Relaxed structures: CdF2

Hydrostatic pressure was applied to CdF2. The atoms and the lattice relaxed at each pressure.

CdF2 (Fm-3m), relaxed in PBE+D3 (SIESTA):
{"group": "Fm-3m", "cell": {"a": 5.462}, "sites": [["Cd", "4a", 0, 0, 0], ["F", "8c", 0.25, 0.25, 0.25]]}

CdF2 (Fm-3m), at 4 GPa, relaxed in r2SCAN (VASP):
{"group": "Fm-3m", "cell": {"a": 5.346}, "sites": [["Cd", "4a", 0, 0, 0], ["F", "8c", 0.25, 0.25, 0.25]]}

CdF2 (Fm-3m), at 4 GPa, relaxed in PBEsol (Quantum ESPRESSO):
{"group": "Fm-3m", "cell": {"a": 5.332}, "sites": [["Cd", "4a", 0, 0, 0], ["F", "8c", 0.25, 0.25, 0.25]]}

CdF2 (Fm-3m), at 4 GPa, relaxed in PBE+D3 (SIESTA):
{"group": "Fm-3m", "cell": {"a": 5.4}, "sites": [["Cd", "4a", 0, 0, 0], ["F", "8c", 0.25, 0.25, 0.25]]}

CdF2 (Fm-3m), at 8 GPa, relaxed in r2SCAN (VASP):
{"group": "Fm-3m", "cell": {"a": 5.296}, "sites": [["Cd", "4a", 0, 0, 0], ["F", "8c", 0.25, 0.25, 0.25]]}

CdF2 (Fm-3m), at 8 GPa, relaxed in PBEsol (Quantum ESPRESSO):
{"group": "Fm-3m", "cell": {"a": 5.281}, "sites": [["Cd", "4a", 0, 0, 0], ["F", "8c", 0.25, 0.25, 0.25]]}

CdF2 (Fm-3m), at 8 GPa, relaxed in PBE+D3 (SIESTA):
{"group": "Fm-3m", "cell": {"a": 5.344}, "sites": [["Cd", "4a", 0, 0, 0], ["F", "8c", 0.25, 0.25, 0.25]]}

CdF2 (Fm-3m), at 12 GPa, relaxed in r2SCAN (VASP):
{"group": "Fm-3m", "cell": {"a": 5.252}, "sites": [["Cd", "4a", 0, 0, 0], ["F", "8c", 0.25, 0.25, 0.25]]}

CdF2 (Fm-3m), at 12 GPa, relaxed in PBE+D3 (SIESTA):
{"group": "Fm-3m", "cell": {"a": 5.298}, "sites": [["Cd", "4a", 0, 0, 0], ["F", "8c", 0.25, 0.25, 0.25]]}
